Relaxed structures: Ta3Sb

In Ta3Sb, every Ta atom was replaced by Ti, V or Nb. Each began in the structure of Ta3Sb, and the atoms and the lattice relaxed within its symmetry.

Ti3Sb (Pm-3n), relaxed in PBE (VASP):
{"group": "Pm-3n", "cell": {"a": 5.219}, "sites": [["Sb", "2a", 0, 0, 0], ["Ti", "6c", 0, 0.5, 0.25]]}

V3Sb (Pm-3n), relaxed in PBE (VASP):
{"group": "Pm-3n", "cell": {"a": 4.932}, "sites": [["Sb", "2a", 0, 0, 0], ["V", "6c", 0, 0.5, 0.25]]}

V3Sb (Pm-3n), held on the lattice of Ta3Sb, relaxed in PBE (VASP):
{"group": "Pm-3n", "cell": {"a": 5.299}, "sites": [["Sb", "2a", 0, 0, 0], ["V", "6c", 0, 0.5, 0.25]]}
